Computed properties of Ta2MoSe4Te2 (P-6m2)

This crystal was derived from W2MoSe4Te2 (P-6m2) by replacing W by Ta.

r2SCAN+rVV10: meta-GGA DFT (VASP), gave the structure
HSE06: hybrid DFT (VASP), at the r2SCAN+rVV10 geometry
rev-vdW-DF2: plane-wave DFT (VASP), relaxed for itself
LDA: plane-wave DFT (GPAW), at the r2SCAN+rVV10 geometry

Computing times, on virtual CPUs of a shared Intel Xeon server
Method | k-points | One run
r2SCAN+rVV10 (VASP) | 11×11×2 | not given
rev-vdW-DF2 (VASP) | 11×11×2 | not given
LDA (GPAW) | 11×11×2 | 2.9 min on 2 CPUs
r2SCAN (GPAW) | 11×11×2 | 5 min on 4 CPUs
TASK (VASP) | 11×11×2 | not given
HSEsol (VASP) | 6×6×1 | not given
HSE06 (VASP) | 10×10×2 | not given
One run is the wall time to compute the 9-atom cell from scratch, at fixed geometry with those k-points, plus any analysis of its bands, orbitals and charges, which differs between methods. HSE06 (VASP) takes its exact exchange from every second k-point along each axis.

A machine-learned potential finds that this structure, once disturbed, distorts and gains at least 15 meV per atom. HSE06 tends to make a metal's bands too wide and its moments too large, so a GGA is often nearer to measurement. The density of states is a broadened average over interpolated bands, and can be 20% or more from the value at the Fermi level itself.

The crystal is hexagonal (P-6m2). Its primitive cell in extended XYZ format, in Å:
9
Lattice="3.4803 0 0 -1.7401 3.014 0 0 0 20.6518" pbc="T T T"
Se 0 2.009 5.161
Se 0 2.009 15.491
Se 0 2.009 8.471
Se 0 2.009 12.181
Mo 0 2.009 0
Te 0 0 1.825
Te 0 0 18.827
Ta 0 0 6.817
Ta 0 0 13.834

Property | Method and value
Formation energy (eV/atom) | r2SCAN+rVV10 gives −0.705, rev-vdW-DF2 gives −0.616
Volume per atom (Å³) | r2SCAN+rVV10 gives 24.07, rev-vdW-DF2 gives 23.67
Density of states at E_F (states/eV per atom) | r2SCAN+rVV10 gives 0.65, HSE06 gives 0.44, rev-vdW-DF2 gives 0.73, LDA gives 0.72

It has no band gap in r2SCAN+rVV10. It has none in HSE06 either.